Relaxed structures: Th2Cu

The outermost plane of Cu on both faces of a (101) film of Th2Cu was replaced by Zn, Ag or Au. The film has 12 atoms in its cell. They relaxed, at the in-plane lattice that an earlier step gave it.

A (101) film of Th2Cu, about 9 Å thick, relaxed in PBEsol:
12
Lattice="5.8232 -0.0001 0 -1.358 5.6626 0 0 0 20.442" pbc="T T F"
Th 2.37 1.273 6.666
Cu 5.208 0.628 6.997
Th -0.597 3.572 7.274
Th 2.264 4.224 8.686
Cu 3.763 1.643 9.112
Th 0.851 0.772 9.512
Th -0.459 3.512 10.93
Cu 2.452 2.64 11.329
Th 3.95 0.059 11.756
Th 0.988 0.711 13.168
Cu 1.007 3.655 13.445
Th 3.845 3.01 13.776

A (101) film of Th2Cu, about 9 Å thick, relaxed in r2SCAN:
12
Lattice="5.8232 -0.0001 0 -1.358 5.6626 0 0 0 20.442" pbc="T T F"
Th 2.46 1.24 6.54
Cu 5.294 0.647 6.892
Th -0.578 3.591 7.181
Th 2.29 4.205 8.669
Cu 3.794 1.629 9.031
Th 0.873 0.776 9.481
Th -0.481 3.507 10.961
Cu 2.421 2.654 11.411
Th 3.925 0.078 11.773
Th 0.969 0.692 13.261
Cu 0.921 3.636 13.55
Th 3.754 3.043 13.902

A (101) film of Th2Cu, about 9 Å thick, with Zn for the outermost Cu, relaxed in PBEsol:
12
Lattice="5.8232 -0.0001 0 -1.358 5.6626 0 0 0 20.1092" pbc="T T F"
Th 2.317 1.378 6.514
Zn 5.197 0.507 6.566
Th -0.53 3.52 7.148
Th 2.282 4.261 8.527
Cu 3.757 1.655 8.97
Th 0.847 0.78 9.334
Th -0.456 3.503 10.776
Cu 2.457 2.628 11.139
Th 3.932 0.022 11.582
Th 0.922 0.763 12.961
Zn 1.018 3.776 13.543
Th 3.898 2.905 13.595

A (101) film of Th2Cu, about 9 Å thick, with Zn for the outermost Cu, relaxed in r2SCAN:
12
Lattice="5.8232 -0.0001 0 -1.358 5.6626 0 0 0 20.1092" pbc="T T F"
Th 2.356 1.406 6.394
Zn 5.228 0.52 6.471
Th -0.518 3.54 7.06
Th 2.291 4.262 8.493
Cu 3.765 1.66 8.92
Th 0.855 0.775 9.305
Th -0.463 3.508 10.804
Cu 2.449 2.623 11.19
Th 3.924 0.021 11.616
Th 0.91 0.743 13.05
Zn 0.987 3.763 13.638
Th 3.859 2.877 13.716

A (101) film of Th2Cu, about 9 Å thick, with Ag for the outermost Cu, relaxed in PBEsol:
12
Lattice="5.8232 -0.0001 0 -1.358 5.6626 0 0 0 20.1092" pbc="T T F"
Ag 5.207 0.496 6.457
Th 2.357 1.417 6.473
Th -0.513 3.534 7.15
Th 2.284 4.234 8.531
Cu 3.753 1.658 8.974
Th 0.847 0.775 9.325
Th -0.456 3.508 10.784
Cu 2.462 2.625 11.135
Th 3.931 0.049 11.578
Th 0.904 0.749 12.959
Th 3.858 2.866 13.636
Ag 1.008 3.787 13.653

A (101) film of Th2Cu, about 9 Å thick, with Ag for the outermost Cu, relaxed in r2SCAN:
12
Lattice="5.8232 -0.0001 0 -1.358 5.6626 0 0 0 20.1092" pbc="T T F"
Ag 5.298 0.495 6.258
Th 2.449 1.432 6.361
Th -0.488 3.54 7.075
Th 2.306 4.237 8.479
Cu 3.754 1.667 8.963
Th 0.844 0.776 9.287
Th -0.453 3.508 10.822
Cu 2.461 2.616 11.146
Th 3.909 0.046 11.63
Th 0.88 0.743 13.034
Th 3.766 2.851 13.748
Ag 0.917 3.788 13.851

A (101) film of Th2Cu, about 9 Å thick, with Au for the outermost Cu, relaxed in PBEsol:
12
Lattice="5.8232 -0.0001 0 -1.358 5.6626 0 0 0 20.1092" pbc="T T F"
Th 2.402 1.295 6.434
Au 5.264 0.563 6.567
Th -0.549 3.55 7.102
Th 2.287 4.207 8.538
Cu 3.768 1.644 8.942
Th 0.879 0.772 9.349
Th -0.488 3.511 10.76
Cu 2.447 2.639 11.168
Th 3.928 0.076 11.571
Th 0.941 0.733 13.007
Au 0.951 3.72 13.542
Th 3.812 2.988 13.675

A (101) film of Th2Cu, about 9 Å thick, with Au for the outermost Cu, relaxed in r2SCAN:
12
Lattice="5.8232 -0.0001 0 -1.358 5.6626 0 0 0 20.1092" pbc="T T F"
Th 2.471 1.273 6.312
Au 5.335 0.56 6.428
Th -0.519 3.546 7.026
Th 2.306 4.193 8.512
Cu 3.78 1.637 8.885
Th 0.888 0.774 9.318
Th -0.496 3.509 10.792
Cu 2.435 2.646 11.224
Th 3.909 0.09 11.597
Th 0.911 0.737 13.083
Au 0.879 3.723 13.682
Th 3.744 3.01 13.797
